Tetragonal BaLi4GeSi2 from first principles

This crystal was modelled from BaMg4GeSi2 (P4/mmm) by replacing Mg by Li.

We optimised the atoms and lattice with plane-wave PBEsol in VASP, keeping the symmetry. For comparison we relaxed it with the machine-learned potential SevenNet-0, r2SCAN (VASP) and BEEF-vdW (VASP).

Computing times, on virtual CPUs of a shared Intel Xeon server
Method | k-points | One run
PBEsol (VASP) | 8×8×5 | 2.4 min on 1 CPU
BEEF-vdW (VASP) | 8×8×5 | 3.1 min on 2 CPUs
r2SCAN (VASP) | 8×8×5 | 2.1 min on 4 CPUs
SevenNet-0 | n/a | under 1 s on 1 CPU
One run is the wall time to compute the 8-atom cell from scratch, at fixed geometry with those k-points, plus any analysis of its bands, orbitals and charges, which differs between methods.

BEEF-vdW is a GGA with nonlocal correlation for dispersion forces, fitted with surface chemistry in mind. The density of states is a broadened average over interpolated bands, and can be 20% or more from the value at the Fermi level itself.

The crystal is tetragonal (P4/mmm). Its primitive cell in POSCAR format:
BaLi4GeSi2
1.0
4.5069 0 0
0 4.5069 0
0 0 8.3591
Li Si Ge Ba
4 2 1 1
Direct
0 0.5 0.3301
0 0.5 0.6699
0.5 0 0.3301
0.5 0 0.6699
0.5 0.5 0.1349
0.5 0.5 0.8651
0 0 0.5
0 0 0

At 0 K, PBEsol finds no imaginary vibration at the zone centre.

Property | PBEsol | SevenNet-0 | r2SCAN | BEEF-vdW
Formation energy (eV/atom) | −0.209 | −0.262 | n/a | −0.205
Volume per atom (Å³) | 21.22 | 21.57 | 22.10 | 21.89
Bulk modulus (GPa) | 31 | 25 | n/a | n/a
Density of states at E_F (states/eV per atom) | 0.52 | n/a | 0.52 | 0.54
Shear modulus (GPa) | 16 | 11 | n/a | n/a
Debye temperature from elasticity (K) | 283 | 232 | n/a | n/a
Highest phonon at Γ (cm⁻¹) | 437 | 415 | n/a | n/a

It has no band gap in PBEsol, and the states at the Fermi level are mainly Ge p and Si p.